Relaxed structures: Ge3Si3N8

In Ge3Si3N8, one Ge atom in 6 was replaced by Ga, In or Bi. All runs used one cell of 28 atoms, in which the atoms and the lattice relaxed.

Ga substituting for Ge in Ge3Si3N8 (R3), 1 in 6, spin-polarized, relaxed in PBEsol (VASP):
28
Lattice="4.6887 -2.7082 -3.8403 0.0045 5.4174 -3.8355 4.7163 2.7293 3.8591" pbc="T T T"
N 4.693 2.718 -7.332
N 4.739 2.709 -4.463
Ge 5.287 1.005 -4.325
Ga 2.914 3.086 -4.305
Ge 5.909 4.061 -4.303
Si 8.822 3.759 -3.329
Si 1.768 5.748 -3.325
N 4.372 0.144 -2.943
N 7.108 3.735 -2.915
N 2.622 4.317 -2.875
Ge 7.626 0.379 -2.386
Ge 1.204 1.328 -2.408
Ge 5.294 6.419 -2.392
N 6.75 -1.196 -2.087
N 0.262 2.884 -2.091
N 7.081 6.51 -2.112
N 4.701 2.715 -1.579
Si 4.099 1.03 -1.438
Si 6.459 3.048 -1.414
Si 3.542 4.087 -1.429
N 2.39 1.008 -1.005
N 7.342 1.582 -1.02
N 4.396 5.572 -0.991
N 4.947 0.191 -0.172
N 2.408 3.751 -0.158
N 6.762 4.159 -0.146
Si 8.229 1.386 0.493
N 4.7 2.715 1.339

In substituting for Ge in Ge3Si3N8 (R3), 1 in 6, spin-polarized, relaxed in r2SCAN (VASP):
28
Lattice="4.7193 -2.7446 -3.8457 -0.0008 5.4717 -3.8346 4.777 2.777 3.8929" pbc="T T T"
N 4.717 2.756 -7.242
N 4.906 2.708 -4.48
Ge 5.406 0.946 -4.342
In 2.865 3.121 -4.285
Ge 6.021 4.159 -4.279
Si 8.916 3.797 -3.286
Si 1.789 5.858 -3.27
N 4.399 0.157 -2.975
N 7.191 3.776 -2.882
N 2.635 4.481 -2.749
Ge 7.693 0.386 -2.367
N 6.79 -1.157 -2.076
N 0.302 2.899 -2.107
N 4.727 2.739 -1.632
Si 4.11 1.026 -1.458
Si 6.509 3.046 -1.407
Si 3.596 4.175 -1.377
N 2.403 1.002 -0.986
N 7.429 1.608 -1.044
N 4.462 5.66 -0.95
N 4.97 0.191 -0.188
N 2.477 3.775 -0.132
N 6.758 4.068 -0.094
Si 8.285 1.459 0.48
Ge 5.309 1.025 1.427
N 4.719 2.734 1.432
Ge 5.963 4.048 1.506
N 7.089 1.175 1.621

In substituting for Ge in Ge3Si3N8 (R3), 1 in 6, spin-polarized, relaxed in PBEsol (VASP):
28
Lattice="4.7072 -2.7302 -3.8698 0.006 5.4499 -3.8551 4.7714 2.7743 3.9171" pbc="T T T"
N 4.707 2.75 -7.361
N 4.902 2.705 -4.523
Ge 5.38 0.989 -4.368
In 2.91 3.127 -4.314
Ge 5.998 4.106 -4.3
Si 8.911 3.809 -3.307
Si 1.766 5.836 -3.288
N 4.388 0.162 -2.989
N 7.183 3.783 -2.89
N 2.625 4.455 -2.756
Ge 7.676 0.396 -2.382
N 6.773 -1.145 -2.085
N 0.302 2.89 -2.111
N 4.723 2.734 -1.59
Si 4.112 1.032 -1.454
Si 6.493 3.048 -1.415
Si 3.595 4.146 -1.374
N 2.398 0.997 -0.989
N 7.412 1.61 -1.047
N 4.472 5.634 -0.951
N 4.96 0.181 -0.181
N 2.467 3.764 -0.125
N 6.771 4.075 -0.082
Si 8.282 1.449 0.473
Ge 5.298 1.019 1.432
N 4.715 2.731 1.409
Ge 5.957 4.045 1.526
N 7.08 1.184 1.636

Bi substituting for Ge in Ge3Si3N8 (R3), 1 in 6, spin-polarized, relaxed in r2SCAN (VASP):
28
Lattice="4.6978 -2.7538 -3.903 -0.0038 5.4677 -3.8794 4.77 2.7911 3.9649" pbc="T T T"
N 4.696 2.753 -7.415
N 4.906 2.696 -4.544
Ge 5.374 0.966 -4.401
Bi 2.856 3.15 -4.335
Ge 5.997 4.117 -4.316
Si 8.909 3.823 -3.314
N 4.376 0.151 -3.016
N 7.177 3.775 -2.893
N 2.639 4.586 -2.662
Ge 7.658 0.389 -2.388
N 6.75 -1.139 -2.086
N 0.334 2.908 -2.141
N 4.7 2.735 -1.587
Si 4.103 1.021 -1.474
Si 6.474 3.026 -1.428
Si 3.611 4.173 -1.313
N 7.422 1.615 -1.064
N 2.39 0.966 -0.991
N 4.487 5.668 -0.923
N 4.945 0.168 -0.195
N 2.464 3.773 -0.103
N 6.734 4.008 -0.061
Si 8.296 1.457 0.45
Si 1.745 0.436 0.597
Ge 5.245 1.02 1.424
N 4.698 2.734 1.425
N 7.051 1.159 1.557
Ge 5.936 4.036 1.571

Bi substituting for Ge in Ge3Si3N8 (R3), 1 in 6, spin-polarized, relaxed in PBEsol (VASP):
28
Lattice="4.7002 -2.7535 -3.9031 -0.0045 5.4701 -3.8825 4.7763 2.7923 3.9686" pbc="T T T"
N 4.695 2.756 -7.426
N 4.913 2.699 -4.563
Ge 5.378 0.966 -4.403
Bi 2.859 3.153 -4.337
Ge 6.003 4.119 -4.314
N 4.389 0.15 -3.015
N 7.182 3.786 -2.89
N 2.631 4.577 -2.664
Ge 7.663 0.392 -2.387
N 6.763 -1.14 -2.079
N 0.33 2.903 -2.139
N 4.703 2.737 -1.593
Si 4.107 1.021 -1.475
Si 6.477 3.031 -1.427
Si 3.616 4.174 -1.315
N 7.423 1.614 -1.061
N 2.391 0.973 -0.988
N 4.499 5.668 -0.924
N 4.943 0.162 -0.188
N 2.464 3.78 -0.099
N 6.753 4.008 -0.05
Si 8.304 1.461 0.453
Si 1.742 0.435 0.599
Si 4.218 6.58 0.59
Ge 5.249 1.021 1.426
N 4.702 2.737 1.418
N 7.054 1.177 1.568
Ge 5.944 4.036 1.577
